Computed properties of Mn2SSe (P-6m2)

The starting structure is that of MnSe (P6_3/mmc), with half of the Se replaced by S in one ordered arrangement.

Structure relaxed by PBEsol in the program VASP. Also run on that structure: LAK (VASP) and all-electron LDA (FLEUR). Relaxed separately: the machine-learned potential SevenNet-l3i5.

Computing times, on virtual CPUs of a shared server
Method | k-points | One run
PBEsol (VASP) | 11×11×6 | not given
LDA (FLEUR) | 11×11×6 | 3.2 min on 6 CPUs
LAK (VASP) | 11×11×6 | not given
HSE03 (VASP) | 6×6×3 | not given
SevenNet-l3i5 | n/a | under 1 s on 1 CPU
One run is the wall time to compute the 4-atom cell from scratch, at fixed geometry with those k-points, plus any analysis of its bands, orbitals and charges, which differs between methods.

The density of states is a broadened average over interpolated bands, and can be 20% or more from the value at the Fermi level itself. The orbitals' densities at the program's own Fermi level add up to more than the PBEsol density of states. Two such values in three are over 10% too low, and some by half. The formation energy's elemental references include antiferromagnetic fcc Mn and the S8 molecule. The Fermi velocity is from interpolated bands, which at times puts it 10 to 20% too low. Bulk Mn2SSe was computed with one antiparallel order, which can lower its symmetry. At its relaxed geometry under PBEsol, the parallel order ends about 255 meV per magnetic atom higher, and no other order was tried.

The crystal is hexagonal (P-6m2). Its primitive cell in extended XYZ format, in Å:
4
Lattice="3.0433 0 -1.7571 -3.0433 0 -1.7571 0 5.9438 0" pbc="T T T"
S 1.014 0 -1.757
Mn 0 4.556 0
Mn 0 1.388 0
Se -1.014 2.972 -1.757

At 0 K, PBEsol finds no imaginary vibration at the zone centre.

Band gap (eV): PBEsol gives 0.00, LAK gives 0.43, LDA gives 0.00
Formation energy (eV/atom): PBEsol gives −0.484, SevenNet-l3i5 gives −0.427
Volume per atom (Å³): PBEsol gives 15.89, SevenNet-l3i5 gives 18.04
Bulk modulus (GPa): SevenNet-l3i5 gives 57
Density of states at E_F (states/eV per atom): PBEsol gives 0.21, LDA gives 0.36
Highest phonon at Γ (cm⁻¹): PBEsol gives 276, SevenNet-l3i5 gives 246
Mean Fermi velocity (10⁵ m/s): PBEsol gives 3.0, LDA gives 2.4

It has no band gap in PBEsol, and the states at the Fermi level are mainly Mn d. In GPAW, PBEsol gives a formation energy of −0.442 eV/atom.